Orthorhombic Cs3RbSe2 from first principles

Cs3RbSe2 was derived from Cs3RbS2 (P-4m2) by replacing S by Se, then rearranging the Rb and Cs atoms into a pattern of space group Fmmm.

Our DFT code relaxed the cell in HSE06, with our DFT code's soft PAW datasets, plane waves to 420 eV, Gaussian smearing of 0.02 eV. That geometry also served for the hybrid HISS+SOC (our DFT code). A copy was also relaxed with r2SCAN (our DFT code) and the machine-learned potential SevenNet-0+D3(BJ).

Computing times, on virtual CPUs of a shared AMD EPYC server
Method | k-points | One run
HSE06 (our DFT code) | 3×3×3 | 59 s on 4 CPUs
r2SCAN (our DFT code) | 3×3×3 | 95 s on 1 CPU
TASK (VASP) | 3×3×3 | not given
HISS+SOC (our DFT code) | 2×2×2 | 2.6 min on 6 CPUs
SevenNet-0+D3(BJ) | n/a | under 1 s on 1 CPU
One run is the wall time to compute the 12-atom cell from scratch, at fixed geometry with those k-points, plus any analysis of its bands, orbitals and charges, which differs between methods.

HISS is a doubly range-separated hybrid on PBE, with exact exchange only at middle range.

Band gap (eV): HSE06 gives 2.54, r2SCAN gives 2.08, HISS+SOC gives 2.81
Formation energy (eV/atom): HSE06 gives −1.165, r2SCAN gives −1.279, SevenNet-0+D3(BJ) gives −1.107
Volume per atom (Å³): HSE06 gives 48.76, r2SCAN gives 48.54, SevenNet-0+D3(BJ) gives 47.73
Bulk modulus (GPa): SevenNet-0+D3(BJ) gives 14
Harmonic-mean electron mass (m_e): r2SCAN gives 0.345
Harmonic-mean hole mass (m_e): r2SCAN gives 2.14

In HSE06 the gap is nearly direct in this ordered cell. TASK in the program VASP disagrees on the band gap, giving 4.19 eV.

At 0 K, SevenNet-0+D3(BJ) finds no imaginary vibration in a supercell of 48 atoms.

{"space_group": "Fmmm (No. 69)", "abc_angstrom": [11.817, 11.845, 16.722], "angles": [90, 90, 90], "sites": [["Se", "8h", 0, 0.2405, 0], ["Se", "8d", 0.25, 0, 0.25], ["Rb", "8i", 0, 0, 0.1249], ["Cs", "8i", 0, 0, 0.3759], ["Cs", "16j", 0.25, 0.25, 0.1251]]}